Computed properties of La4Pt2Cu3Ag3 (Fmm2)

This crystal was derived from La2PtCu3 (Pmm2) by replacing 50% of the Cu by Ag in an ordered pattern.

How was it computed?
Structure relaxed by r2SCAN in a DFT program. Relaxed separately: the hybrid HSE06, PBEsol and the machine-learned potential PET-OMat-S.

Computing times, on virtual CPUs of a shared AMD EPYC server
Method | k-points | One run
r2SCAN | 5×5×5 | 2.5 min on 1 CPU
PBEsol | 5×5×5 | 80 s on 1 CPU
r2SCAN+rVV10 | 5×5×5 | 82 s on 1 CPU
HSE06 | 5×5×5 | 93 s on 8 CPUs
HISS | 5×5×5 | 1.8 min on 8 CPUs
PET-OMat-S | n/a | under 1 s on 1 CPU
One run is the wall time to compute the 12-atom cell from scratch, at fixed geometry with those k-points, plus any analysis of its bands, orbitals and charges, which differs between methods.

HSE06 tends to make a metal's bands too wide and its moments too large, so a GGA is often nearer to measurement. The density of states is a broadened average over interpolated bands, and can be 20% or more from the value at the Fermi level itself.

Where are the atoms?
The crystal is orthorhombic, Fmm2 (No. 42), with a = 7.737 Å, b = 8.772 Å, c = 16.141 Å. Its sites are Ag 8c (0, 0.254, 0.1657), 4a (0, 0, 0.9264); Cu 4a (0, 0, 0.4301), 4a (0, 0, 0.5789), 4a (0, 0, 0.0865); La 8b (1/4, 1/4, 0.4981), 8d (0.248, 0, 0.2633); Pt 8c (0, 0.234, 0.3363).

What does the calculation predict?
Property | Method and value
Formation energy (eV/atom) | r2SCAN gives −0.505, HSE06 gives −0.524, PBEsol gives −0.428, PET-OMat-S gives −0.498
Volume per atom (Å³) | r2SCAN gives 22.82, HSE06 gives 23.15, PBEsol gives 21.85, PET-OMat-S gives 23.09
Density of states within 0.4 eV of E_F (states/eV per atom) | r2SCAN gives 0.62, HSE06 gives 0.55, PBEsol gives 0.65

It has no band gap in r2SCAN. It has none in HSE06 or HISS either.

What is known of its stability?
At 0 K, r2SCAN finds no imaginary vibration at the zone centre, though PBEsol finds it unstable, with imaginary vibration at the zone centre (down to 28i cm⁻¹).